Magnetic moments of CdCr2B2O7 (Pmn21)

The starting structure is that of HgB4O7 (Pmn21), with the B on one of its sites replaced by Cr, and Hg replaced by Cd.

VASP relaxed the atoms and the lattice in PBE+U, with PBE PAW potentials (B, O, Cr_pv, Cd), a 520 eV cutoff, Gaussian smearing of 0.05 eV, U = 3.7 eV on Cr d and 2×4×6 k-points along the computed cell's own vectors. r2SCAN was run once at that geometry, with no U, from the same starting spins. Its potential for Cr has the 3p shell in the core. The spins are collinear and spin–orbit coupling is left out, so no moment has an orbital part. An atom's moment is the part within a sphere round it, so the atoms' moments needn't add up to the cell's. In a test, such moments on V to Ni lay typically 0.2 to 0.4 μB from measured ordered moments. In a test, a search of spin orders like the one below ended with antiparallel spins for three in four known antiferromagnets, and with parallel ones for seven in eight ferromagnets.

Computing times, on virtual CPUs of a shared Intel Xeon server
Method | k-points | Work | Runs | Total CPU time
PBE+U (VASP) | 2×4×6 | 1 cell of 24 atoms, relaxed | 4 | 76 min
r2SCAN (VASP) | 2×4×6 | 1 cell of 24 atoms, fixed geometry | 1 | 59 min
A total includes any relaxation, mostly from another method's geometry, and further runs for band edges, spin states, other properties or references, whose cells and meshes can differ.

The atoms moved far, or the cell changed much in shape, as it relaxed. So its bonds may not be those of the starting structure. The PBE+U formation energy is against the pure elements, each relaxed by the same method but with no U on Cr. It includes the fitted corrections of Wang et al. (2021) that the Materials Project uses: −0.687 eV for each O and −1.999 eV for each Cr. In a test on known compounds, such values lay typically 0.05 eV per atom from measured enthalpies, and over 0.18 in one case of ten. It doesn't show whether the crystal is stable against other compounds.

The crystal is orthorhombic (Pmn21). Its 24-atom cell in JSON:
{"lattice_angstrom": [[11.5641, 0.0, 0.0], [0.0, 5.357, 0.0], [0.0, 0.0, 3.9958]], "species": ["B", "B", "B", "B", "O", "O", "O", "O", "O", "O", "O", "O", "O", "O", "O", "O", "O", "O", "Cr", "Cr", "Cr", "Cr", "Cd", "Cd"], "fractional": [[0.7253, 0.1429, 0.9186], [0.7747, 0.8571, 0.4186], [0.2747, 0.1429, 0.9186], [0.2253, 0.8571, 0.4186], [0.8078, 0.3641, 0.9981], [0.6922, 0.6359, 0.4981], [0.1103, 0.7636, 0.4761], [0.3897, 0.2364, 0.9761], [0.6103, 0.2364, 0.9761], [0.8897, 0.7636, 0.4761], [0.2538, 0.1006, 0.5612], [0.2462, 0.8994, 0.0612], [0.7538, 0.8994, 0.0612], [0.7462, 0.1006, 0.5612], [0.0, 0.2455, 0.5099], [0.5, 0.7545, 0.0099], [0.1922, 0.3641, 0.9981], [0.3078, 0.6359, 0.4981], [0.1519, 0.4084, 0.4945], [0.3481, 0.5916, 0.9945], [0.6519, 0.5916, 0.9945], [0.8481, 0.4084, 0.4945], [0.5, 0.0677, 0.4384], [0.0, 0.9323, 0.9384]]}

Spin moments in μB, in the same order of atoms:
PBE+U: 0.01 0.01 0.01 0.01 −0.04 −0.04 −0.01 −0.01 −0.01 −0.01 −0.01 −0.01 −0.01 −0.01 −0.02 −0.02 −0.04 −0.04 2.96 2.96 2.96 2.96 0.02 0.02
r2SCAN: 0.01 0.01 0.01 0.01 −0.02 −0.02 0.01 0.01 0.01 0.01 0.00 0.00 0.00 0.00 0.01 0.01 −0.02 −0.02 2.90 2.90 2.90 2.90 0.02 0.02

Net spin moment of the 24-atom cell: PBE+U gives 12.00 μB, r2SCAN gives 12.00 μB
Formation energy: PBE+U gives −2.288 eV/atom
Volume: PBE+U gives 10.31 Å³ per atom

In PBE+U the state given has parallel spins, and a gap at the computed k-points. Its spins started with sizes of 4 μB on Cr. The crystal was first relaxed from a start with parallel spins, and two other patterns of signs were then tried at that geometry. The first state is the one given. The nearest other had antiparallel spins that cancel, and lay 7 meV per atom of Cr above it. So small a difference leaves the true order open. The relaxation kept the symmetry of the atoms and their starting spins. Any distortions of under 0.02 Å were then averaged out.